Relaxed structures: CoPdNi2

One point defect at a time was put into CoPdNi2: Ni-on-Co antisite; Co-on-Pd antisite. The perfect cell has 36 atoms. Its lattice was held, and the atoms relaxed.

CoPdNi2 (Cm), spin-polarized, relaxed in r2SCAN:
{"group": "Cm", "cell": {"a": 4.466, "b": 2.579, "c": 8.368, "beta": 100.25}, "sites": [["Co", "2a", 0.5, 0.5, 0.0001], ["Ni", "2a", 0.2555, 0, 0.7661], ["Ni", "2a", 0.4111, 0, 0.2335], ["Pd", "2a", 0.3332, 0.5, 0.4997]]}

CoPdNi2 (Cm), spin-polarized, relaxed in PBEsol:
{"group": "Cm", "cell": {"a": 4.444, "b": 2.566, "c": 8.299, "beta": 100.28}, "sites": [["Co", "2a", 0.4999, 0.5, 0], ["Ni", "2a", 0.0888, 0.5, 0.7664], ["Ni", "2a", 0.2447, 0.5, 0.234], ["Pd", "2a", 0.1668, 0, 0.5002]]}

A neutral Ni-on-Co antisite in CoPdNi2 (Cm), 36-atom cell, spin-polarized, relaxed in r2SCAN:
36
Lattice="7.736 0 0 -3.868 -6.6996 0 -1.2893 -0.7444 -8.2343" pbc="T T T"
Ni -3.865 -6.698 -6.306
Ni -1.289 -6.706 -6.311
Ni 1.289 -6.698 -6.305
Ni -2.584 -4.463 -6.311
Ni 0.006 -4.463 -6.306
Ni 2.58 -4.464 -6.307
Ni -1.288 -2.235 -6.305
Ni 1.292 -2.233 -6.307
Ni 3.868 -2.233 -6.309
Pd -1.29 -5.211 -4.115
Pd 1.289 -5.211 -4.105
Pd 3.868 -5.211 -4.115
Pd -0.001 -2.978 -4.105
Pd 2.578 -2.978 -4.113
Pd 5.157 -2.978 -4.114
Pd 1.289 -0.744 -4.115
Pd 3.867 -0.745 -4.114
Pd 6.446 -0.745 -4.122
Ni -0.001 -5.963 -1.917
Ni -2.568 -5.949 -1.93
Ni 2.569 -5.95 -1.93
Ni -1.296 -3.719 -1.917
Ni 1.295 -3.719 -1.915
Ni 3.87 -3.725 -1.923
Ni 0 -1.5 -1.93
Ni 2.577 -1.486 -1.923
Ni 5.159 -1.488 -1.924
Co -1.302 -6.696 -0.001
Co 1.301 -6.696 0
Co -2.582 -4.48 -0.001
Co 0 -4.467 0
Co 2.581 -4.479 0
Co -1.28 -2.225 0
Co 1.28 -2.224 0
Co 3.867 -2.234 -0.003
Ni -0.002 -0.001 -0.016

A neutral Ni-on-Co antisite in CoPdNi2 (Cm), 36-atom cell, spin-polarized, relaxed in PBEsol:
36
Lattice="7.6973 0 0 -3.8486 -6.6661 0 -1.2829 -0.7407 -8.166" pbc="T T T"
Co -1.283 -5.185 -8.165
Ni -3.844 -6.663 -6.254
Ni -1.283 -6.667 -6.252
Ni 1.278 -6.663 -6.254
Ni -2.566 -4.444 -6.252
Ni 2.566 -4.444 -6.256
Ni -1.283 -2.228 -6.254
Ni 1.283 -2.222 -6.256
Ni 3.848 -2.222 -6.257
Ni 0.001 -4.444 -6.249
Pd -1.283 -5.185 -4.079
Pd 1.283 -5.185 -4.078
Pd 3.848 -5.185 -4.079
Pd 0 -2.963 -4.078
Pd 2.566 -2.963 -4.082
Pd 5.131 -2.963 -4.079
Pd 1.282 -0.74 -4.079
Pd 3.848 -0.741 -4.079
Pd 6.414 -0.741 -4.09
Ni -2.555 -5.919 -1.911
Ni 0 -5.927 -1.908
Ni 2.555 -5.92 -1.913
Ni -1.284 -3.702 -1.908
Ni 1.284 -3.703 -1.908
Ni 3.85 -3.705 -1.907
Ni -0.001 -1.493 -1.913
Ni 2.565 -1.48 -1.907
Ni 5.133 -1.481 -1.907
Ni -3.849 -6.666 -0.008
Co -1.277 -6.663 0
Co 1.278 -6.662 0.001
Co -2.56 -4.441 0
Co 2.561 -4.442 -0.001
Co -1.281 -2.228 0.001
Co 1.282 -2.227 -0.001
Co 3.848 -2.222 0

A neutral Co-on-Pd antisite in CoPdNi2 (Cm), 36-atom cell, spin-polarized, relaxed in r2SCAN:
36
Lattice="7.736 0 0 -3.868 -6.6996 0 -1.2893 -0.7444 -8.2343" pbc="T T T"
Co -1.288 -5.21 -8.229
Co 1.29 -5.217 -8.231
Co 3.865 -5.213 -8.229
Co -0.004 -2.974 -8.231
Co 1.285 -0.746 -8.229
Ni -3.877 -6.705 -6.283
Ni -1.287 -6.701 -6.301
Ni 1.298 -6.705 -6.283
Ni -2.579 -4.463 -6.301
Ni 0.003 -4.465 -6.3
Ni 2.579 -4.465 -6.303
Ni -1.29 -2.224 -6.283
Ni 1.29 -2.234 -6.303
Ni 3.869 -2.232 -6.304
Pd -1.289 -5.211 -4.11
Pd 1.306 -5.24 -4.114
Pd 3.851 -5.24 -4.116
Pd 2.579 -2.978 -4.117
Pd -0.017 -2.949 -4.114
Pd 5.174 -2.949 -4.114
Pd 1.256 -0.744 -4.116
Pd 3.901 -0.744 -4.114
Co 6.447 -0.744 -4.137
Ni 2.579 -5.972 -1.953
Ni -0.015 -1.48 -1.953
Ni 5.173 -1.48 -1.952
Ni -2.579 -5.955 -1.927
Ni -0.001 -5.955 -1.925
Ni -1.29 -3.723 -1.925
Ni 1.287 -3.724 -1.928
Ni 3.87 -3.725 -1.93
Ni 2.577 -1.485 -1.93
Co 3.869 -2.232 -0.002
Co 6.448 -2.226 -0.002
Co 5.164 -0.002 -0.002
Co 7.732 -0.003 0

A neutral Co-on-Pd antisite in CoPdNi2 (Cm), 36-atom cell, spin-polarized, relaxed in PBEsol:
36
Lattice="7.6973 0 0 -3.8486 -6.6661 0 -1.2829 -0.7407 -8.166" pbc="T T T"
Co -3.85 -5.187 -8.16
Co -1.279 -5.183 -8.161
Co 1.28 -0.741 -8.16
Ni 2.563 -4.442 -6.255
Ni 1.284 -2.225 -6.255
Ni 3.847 -2.223 -6.256
Ni -3.868 -6.677 -6.228
Ni -1.283 -6.668 -6.246
Ni 1.301 -6.676 -6.229
Ni -2.567 -4.443 -6.246
Ni 0.003 -4.442 -6.247
Ni -1.283 -2.202 -6.229
Pd -1.283 -5.185 -4.072
Pd 1.299 -5.213 -4.08
Pd 3.832 -5.213 -4.081
Pd 2.566 -2.963 -4.085
Pd -0.016 -2.935 -4.08
Pd 5.148 -2.935 -4.081
Pd 1.25 -0.741 -4.081
Pd 3.881 -0.741 -4.081
Co 6.415 -0.741 -4.103
Ni 2.566 -5.956 -1.937
Ni -2.564 -5.924 -1.907
Ni -0.002 -5.925 -1.905
Ni -1.284 -3.705 -1.905
Ni 1.281 -3.704 -1.914
Ni 3.851 -3.706 -1.915
Ni -0.027 -1.465 -1.937
Ni 2.565 -1.478 -1.915
Ni 5.158 -1.466 -1.937
Co 1.291 -6.665 0.001
Co 2.565 -4.451 0
Co -1.278 -2.216 0.001
Co 1.276 -2.219 0
Co 3.852 -2.22 -0.007
Co 7.694 -0.002 -0.001
